Relaxed structures: MgZnTe2

In MgZnTe2, every Zn atom was replaced by Mn or Cd. Each began in the structure of MgZnTe2, and the atoms and the lattice relaxed within its symmetry.

MgMnTe2 (P3m1), spin-polarized, not the ground state, relaxed in PBEsol (GPAW):
{"group": "P3m1", "cell": {"a": 4.497, "c": 7.269}, "sites": [["Mg", "1a", 0, 0, 0.5007], ["Mn", "1c", "2/3", "1/3", 0.997], ["Te", "1a", 0, 0, 0.8855], ["Te", "1c", "2/3", "1/3", 0.3668]]}

MgMnTe2 (P3m1), held on the lattice of MgZnTe2, spin-polarized, relaxed in PBEsol (GPAW):
{"group": "P3m1", "cell": {"a": 4.393, "c": 7.295}, "sites": [["Mg", "1a", 0, 0, 0.5037], ["Mn", "1c", "2/3", "1/3", 0.0003], ["Te", "1a", 0, 0, 0.882], ["Te", "1c", "2/3", "1/3", 0.3641]]}
